Crystal record: Na2MnZrSe4 (P2/m)

The starting structure is a calculated one from the Alexandria database (agm004822921).

The geometry is from r2SCAN (our DFT code, 500 eV cutoff) under symmetry constraints. Values from the hybrid HSE06 (our DFT code) and PBEsol (our DFT code) follow a separate relaxation.

Computing times, on virtual CPUs of a shared AMD EPYC server
Method | k-points | One run
r2SCAN (our DFT code) | 5×5×5 | 2.6 min on 4 CPUs
PBEsol (our DFT code) | 5×5×5 | 2 min on 2 CPUs
r2SCAN+rVV10 (our DFT code) | 5×5×5 | 67 s on 4 CPUs
HISS (our DFT code) | 5×5×5 | 88 s on 16 CPUs
HSE06 (our DFT code) | 5×5×5 | 88 s on 16 CPUs
PBEsol+DMFT (w2dynamics) | 10×6×6 | not given
One run is the wall time to compute the 16-atom cell from scratch, at fixed geometry with those k-points, plus any analysis of its bands, orbitals and charges, which differs between methods. DMFT's k-points and times are for primitive cells, which can have fewer atoms, and one run covers its bands and all the iterations of its loop.

The formation energy's elemental references include antiferromagnetic fcc Mn. Bulk Na2MnZrSe4 was computed with one antiparallel order, which can lower its symmetry. At its relaxed geometry under PBEsol, the parallel order ends about 20 meV per magnetic atom higher, and no other order was tried.

data_Na2MnZrSe4
_symmetry_space_group_name_H-M 'P2/m'
_symmetry_Int_Tables_number 10
_cell_length_a 6.818
_cell_length_b 3.92
_cell_length_c 7.234
_cell_angle_alpha 90
_cell_angle_beta 108.4
_cell_angle_gamma 90
loop_
_atom_site_label
_atom_site_fract_x
_atom_site_fract_y
_atom_site_fract_z
Na1 0 0 0
Na2 0.5 0.5 0
Mn1 0 0.5 0.5
Se1 0.2409 0 0.7144
Se2 0.2646 0.5 0.2765
Zr1 0.5 0 0.5

Property | r2SCAN | HSE06 | PBEsol
Band gap (eV) | 0.19 | 0.86 | 0.00
Formation energy (eV/atom) | −1.381 | −1.355 | −1.035
Volume per atom (Å³) | 22.93 | 23.09 | 22.09
Harmonic-mean electron mass (m_e) | n/a | 0.498 | n/a
Harmonic-mean hole mass (m_e) | n/a | 0.61 | n/a

The r2SCAN gap is so narrow that the bands may be crossed or inverted. The hybrid HISS in our DFT code disagrees on the band gap, giving 1.27 eV. HLE16 in the program VASP disagrees on the harmonic-mean hole mass, giving 0.87 m_e. Dynamical mean-field theory (PBEsol+DMFT in w2dynamics; U = 6 eV and J = 0.76 eV on Mn d; a static U of 3 eV on Se p) describes the paramagnet at 600 K. Such results depend on U and J, and a gap is typically 0.6 eV off. The paramagnet is an insulator, whose states are 23% Mn d just below the gap and 0% just above. It has a gap of about 0.5 eV and unscreened d moments of up to 4.8 μB.

At 0 K, r2SCAN finds no imaginary vibration at the zone centre.